Trigonal Sc2RhZn3 from first principles

This crystal was derived from Sc2NiZn3 (R-3m) by replacing Ni by Rh.

Method
The geometry is from r2SCAN (our DFT code, 500 eV cutoff) under symmetry constraints. Values from PBEsol (our DFT code) follow a separate relaxation.

Computing times, on virtual CPUs of a shared AMD EPYC server
Method | k-points | One run
r2SCAN (our DFT code) | 9×9×9 | 48 s on 1 CPU
PBEsol (our DFT code) | 9×9×9 | 36 s on 1 CPU
rSCAN (GPAW) | 9×9×9 | not given
HLE17 (VASP) | 9×9×9 | not given
HSE06 (our DFT code) | 7×7×7 | 50 s on 4 CPUs
PBEsol+DMFT (w2dynamics) | 10×10×10 | not given
One run is the wall time to compute the 6-atom cell from scratch, at fixed geometry with those k-points, plus any analysis of its bands, orbitals and charges, which differs between methods. DMFT's k-points and times are for primitive cells, which can have fewer atoms, and one run covers its bands and all the iterations of its loop.

The plasma energy is the unscreened one, from the bands' slopes on the Fermi surface, which was sampled on a fine grid of its own, and not on the k-mesh. It is not the plasmon's energy, which is shifted by transitions between bands. Among metals that have been measured, Drude fits to optical data mostly come within 10% of such values for simple and noble metals. They are up to about 40% lower for transition metals and their compounds, and lower still for strongly correlated ones. The mean over directions is a root mean square. The resistivity is only the part that phonons cause in a perfect, ordered crystal, by the Boltzmann equation with harmonic phonons and no thermal expansion. In tests, half of 74 compounds measured 1.1 to 2 times r2SCAN's value, or 1.2 to 2.1 times PBEsol's, in part from their defects. A quarter measured more, carbides often several times as much, and a few about a third less than was computed. With a mean free path under about 3 nm a real metal's resistivity begins to saturate. That is left out, and may be why PBEsol puts titanium's and vanadium's about 25% high. Vanadium's is 60% high in r2SCAN, which makes its coupling too strong. The mean over directions is the inverse of the mean conductivity, and is near a polycrystal's value.

Properties
Method | Formation energy (eV/atom) | Volume per atom (Å³) | Resistivity from phonons at 300 K (mean over directions), in μΩ cm | Drude plasma energy (mean over directions), in eV
r2SCAN | −0.572 | 16.23 | 39.2 | 4.61
PBEsol | −0.529 | 15.90 | 48.3 | 4.26

It has no band gap in r2SCAN. It has none in HSE06 either. Dynamical mean-field theory (PBEsol+DMFT in w2dynamics; U = 4.5 eV and J = 0.67 eV on Rh d) describes the paramagnet at 600 K. Such results depend on U and J. The paramagnet is a Fermi liquid. It has a mass enhancement of 1.0 and no large unscreened d moment.

Stability
At 0 K, r2SCAN finds no imaginary vibration in a supercell of 48 atoms.

Structure
The crystal is trigonal (R-3m). Its primitive cell in POSCAR format:
Sc2RhZn3
1.0
2.5495 1.472 4.3257
-2.5495 1.472 4.3257
0 -2.944 4.3257
Sc Rh Zn
2 1 3
Direct
0.3748 0.3748 0.3748
0.6252 0.6252 0.6252
0 0 0
0 0 0.5
0.5 0 0
0 0.5 0